CsNaNb2O6 (P4/mmm)

CsNaNb2O6 was derived from RbKNb2O6 (P4/mmm; itself made from KNbO3 by substitution) by replacing Rb by Cs, then replacing K by Na.

Structure relaxed by r2SCAN in our DFT code. Also run on that structure: the hybrid r2SCAN0 (VASP). Relaxed separately: PBEsol (VASP).

Computing times, on virtual CPUs of a shared Intel Xeon (Granite Rapids) server
Method | k-points | One run
r2SCAN (our DFT code) | 4×4×6 | 44 s on 1 CPU
r2SCAN (VASP) | 4×4×6 | not given
PBEsol (VASP) | 4×4×6 | not given
TPSS (Quantum ESPRESSO) | 4×4×6 | not given
r2SCAN0 (VASP) | 3×3×3 | not given
One run is the wall time to compute the 10-atom cell from scratch, at fixed geometry with those k-points, plus any analysis of its bands, orbitals and charges, which differs between methods.

A machine-learned potential finds that this structure, once disturbed, distorts and gains at least 87 meV per atom.

Property | Method and value
Band gap (eV) | r2SCAN gives 1.82, r2SCAN0 gives 3.58, PBEsol gives 1.39
Formation energy (eV/atom) | r2SCAN gives −2.577, PBEsol gives −2.483
Volume per atom (Å³) | r2SCAN gives 13.15, PBEsol gives 13.01
Bulk modulus (GPa) | PBEsol gives 186

In r2SCAN the gap is indirect; the valence edge is mainly O p; the conduction edge is mainly Nb d.

At 0 K, PBEsol finds it unstable, with imaginary vibration at the zone centre (down to 256i cm⁻¹).

The crystal is tetragonal (P4/mmm). Its primitive cell in JSON:
{"lattice_angstrom": [[0.0, 5.7152, 0.0], [0.0, 0.0, 5.7152], [4.0245, 0.0, 0.0]], "species": ["O", "O", "O", "O", "O", "O", "Na", "Cs", "Nb", "Nb"], "fractional": [[0.2418, 0.2418, 0.5], [0.0, 0.5, 0.0], [0.7582, 0.2418, 0.5], [0.7582, 0.7582, 0.5], [0.5, 0.0, 0.0], [0.2418, 0.7582, 0.5], [0.0, 0.0, 0.0], [0.5, 0.5, 0.0], [0.0, 0.5, 0.5], [0.5, 0.0, 0.5]]}